Relaxed structures: MgZnO2

In MgZnO2 at 4 GPa, every Mg atom was replaced by Cu or Cd. Each began in the structure of MgZnO2, and the atoms and the lattice relaxed at 4 GPa within its symmetry.

CuZnO2 (P-4m2), at 4 GPa, relaxed in PBEsol (Quantum ESPRESSO):
{"group": "P-4m2", "cell": {"a": 3.103, "c": 4.64}, "sites": [["Cu", "1a", 0, 0, 0], ["O", "2g", 0, 0.5, 0.7506], ["Zn", "1c", 0.5, 0.5, 0.5]]}

CdZnO2 (P-4m2), at 4 GPa, relaxed in PBEsol (Quantum ESPRESSO):
{"group": "P-4m2", "cell": {"a": 3.317, "c": 4.879}, "sites": [["Cd", "1a", 0, 0, 0], ["O", "2g", 0, 0.5, 0.7147], ["Zn", "1c", 0.5, 0.5, 0.5]]}
